Relaxed structures: V2AlO4

In V2AlO4, one V atom in 8 was replaced by Fe, Nb or Mo. All runs used one cell of 28 atoms, in which the atoms and the lattice relaxed.

V2AlO4 (I41/amd), spin-polarized, relaxed in PBE:
{"group": "I4_1/amd", "origin": 2, "cell": {"a": 5.841, "c": 8.32}, "sites": [["Al", "4a", 0, 0.25, 0.875], ["O", "16h", 0, 0.0001, 0.2484], ["V", "8d", 0, 0, 0.5]]}

Fe substituting for V in V2AlO4 (I41/amd), 1 in 8, spin-polarized, relaxed in PBE:
{"group": "P2/m", "cell": {"a": 5.839, "b": 5.859, "c": 8.31, "beta": 90.08}, "sites": [["Al", "2m", 0.2454, 0, 0.6227], ["Al", "2n", 0.2504, 0.5, 0.875], ["Fe", "1h", 0.5, 0.5, 0.5], ["O", "2m", 0.0013, 0, 0.25], ["O", "2m", 0.496, 0, 0.7472], ["O", "2n", 0.0022, 0.5, 0.2481], ["O", "2n", 0.4951, 0.5, 0.2439], ["O", "4o", 0.2396, 0.2477, 0.4993], ["O", "4o", 0.2493, 0.2491, 0.9982], ["V", "1a", 0, 0, 0], ["V", "1d", 0.5, 0, 0], ["V", "1f", 0, 0.5, 0.5], ["V", "4o", 0.2518, 0.2461, 0.25]]}

Nb substituting for V in V2AlO4 (I41/amd), 1 in 8, spin-polarized, relaxed in PBE:
{"group": "P2/m", "cell": {"a": 5.857, "b": 5.899, "c": 8.336, "beta": 91.31}, "sites": [["Al", "2m", 0.2413, 0, 0.6327], ["Al", "2n", 0.2441, 0.5, 0.8831], ["Nb", "1h", 0.5, 0.5, 0.5], ["O", "2m", 0.0098, 0, 0.2505], ["O", "2m", 0.5, 0, 0.251], ["O", "2n", 0.0008, 0.5, 0.2485], ["O", "2n", 0.4896, 0.5, 0.7605], ["O", "4o", 0.2441, 0.2439, 0.5078], ["O", "4o", 0.2486, 0.2493, 0.0033], ["V", "1a", 0, 0, 0], ["V", "1d", 0.5, 0, 0], ["V", "1f", 0, 0.5, 0.5], ["V", "4o", 0.2558, 0.2566, 0.256]]}

Mo substituting for V in V2AlO4 (I41/amd), 1 in 8, spin-polarized, relaxed in PBE:
{"group": "P2/m", "cell": {"a": 5.812, "b": 5.907, "c": 8.322, "beta": 91.49}, "sites": [["Al", "2m", 0.2395, 0, 0.6328], ["Al", "2n", 0.2428, 0.5, 0.8844], ["Mo", "1h", 0.5, 0.5, 0.5], ["O", "2m", 0.0151, 0, 0.2508], ["O", "2m", 0.4996, 0, 0.2511], ["O", "2n", 0.0029, 0.5, 0.2481], ["O", "2n", 0.4866, 0.5, 0.7588], ["O", "4o", 0.2422, 0.2433, 0.5085], ["O", "4o", 0.2493, 0.2501, 0.0056], ["V", "1a", 0, 0, 0], ["V", "1d", 0.5, 0, 0], ["V", "1f", 0, 0.5, 0.5], ["V", "4o", 0.2597, 0.2608, 0.2604]]}
